Relaxed structures: NbMoS4

The amount of As in NbMoS4 was varied, by putting it in place of one S atom (site 2 of 4) in cells of 36 and 12 atoms. In each cell the atoms and the lattice relaxed.

NbMoS4 (P-3m1), relaxed in r2SCAN+D3(BJ) (VASP):
{"group": "P-3m1", "cell": {"a": 3.25, "c": 24.427}, "sites": [["Mo", "2d", "1/3", "2/3", 0.6242], ["Nb", "2d", "1/3", "2/3", 0.1255], ["S", "2d", "1/3", "2/3", 0.3132], ["S", "2d", "1/3", "2/3", 0.4382], ["S", "2d", "1/3", "2/3", 0.8098], ["S", "2d", "1/3", "2/3", 0.9389]]}

As substituting for S (site 2 of 4) in NbMoS4 (P-3m1), 4.17% As, relaxed in r2SCAN+D3(BJ) (VASP):
{"group": "P31m", "cell": {"a": 5.629, "c": 24.514}, "sites": [["As", "1a", 0, 0, 0.1975], ["Mo", "1a", 0, 0, 0.3768], ["Mo", "2b", "1/3", "2/3", 0.3768], ["Mo", "3c", 0, 0.3333, 0.6247], ["Nb", "1a", 0, 0, 0.8736], ["Nb", "2b", "1/3", "2/3", 0.8737], ["Nb", "3c", 0, 0.3346, 0.1238], ["S", "1a", 0, 0, 0.0607], ["S", "1a", 0, 0, 0.5624], ["S", "1a", 0, 0, 0.687], ["S", "2b", "1/3", "2/3", 0.0589], ["S", "2b", "1/3", "2/3", 0.1885], ["S", "2b", "1/3", "2/3", 0.5624], ["S", "2b", "1/3", "2/3", 0.687], ["S", "3c", 0, 0.3329, 0.3144], ["S", "3c", 0, 0.333, 0.9379], ["S", "3c", 0, 0.3335, 0.8093], ["S", "3c", 0, 0.3335, 0.4391]]}

As substituting for S (site 2 of 4) in NbMoS4 (P-3m1), 4.17% As, relaxed in PBE+D3(BJ) (VASP):
{"group": "P31m", "cell": {"a": 5.575, "c": 24.009}, "sites": [["As", "1a", 0, 0, 0.2014], ["Mo", "1a", 0, 0, 0.3767], ["Mo", "2b", "1/3", "2/3", 0.3764], ["Mo", "3c", 0, 0.3333, 0.6252], ["Nb", "1a", 0, 0, 0.8736], ["Nb", "2b", "1/3", "2/3", 0.8738], ["Nb", "3c", 0, 0.3351, 0.123], ["S", "1a", 0, 0, 0.0584], ["S", "1a", 0, 0, 0.561], ["S", "1a", 0, 0, 0.6893], ["S", "2b", "1/3", "2/3", 0.0563], ["S", "2b", "1/3", "2/3", 0.1902], ["S", "2b", "1/3", "2/3", 0.561], ["S", "2b", "1/3", "2/3", 0.6893], ["S", "3c", 0, 0.3322, 0.3123], ["S", "3c", 0, 0.333, 0.94], ["S", "3c", 0, 0.3335, 0.8074], ["S", "3c", 0, 0.3338, 0.4407]]}

As substituting for S (site 2 of 4) in NbMoS4 (P-3m1), 12.5% As, relaxed in r2SCAN+D3(BJ) (VASP):
12
Lattice="1.6025 -2.7755 0 1.6025 2.7755 0 0 0 25.1802" pbc="T T T"
S 1.602 -0.925 1.279
Nb 1.602 0.925 2.857
As 1.602 -0.925 4.948
S 1.602 0.925 8.113
Mo 1.602 -0.925 9.656
S 1.602 0.925 11.198
S 1.602 -0.925 14.24
Mo 1.602 0.925 15.782
S 1.602 -0.925 17.322
S 1.602 0.925 20.303
Nb 1.602 -0.925 21.896
S 1.602 0.925 23.488

As substituting for S (site 2 of 4) in NbMoS4 (P-3m1), 12.5% As, relaxed in PBE+D3(BJ) (VASP):
12
Lattice="1.589 -2.7523 0 1.589 2.7523 0 0 0 24.6414" pbc="T T T"
S 1.589 -0.917 1.21
Nb 1.589 0.917 2.804
As 1.589 -0.917 4.91
S 1.589 0.917 7.88
Mo 1.589 -0.917 9.438
S 1.589 0.917 10.993
S 1.589 -0.917 13.89
Mo 1.589 0.917 15.445
S 1.589 -0.917 16.998
S 1.589 0.917 19.818
Nb 1.589 -0.917 21.427
S 1.589 0.917 23.035
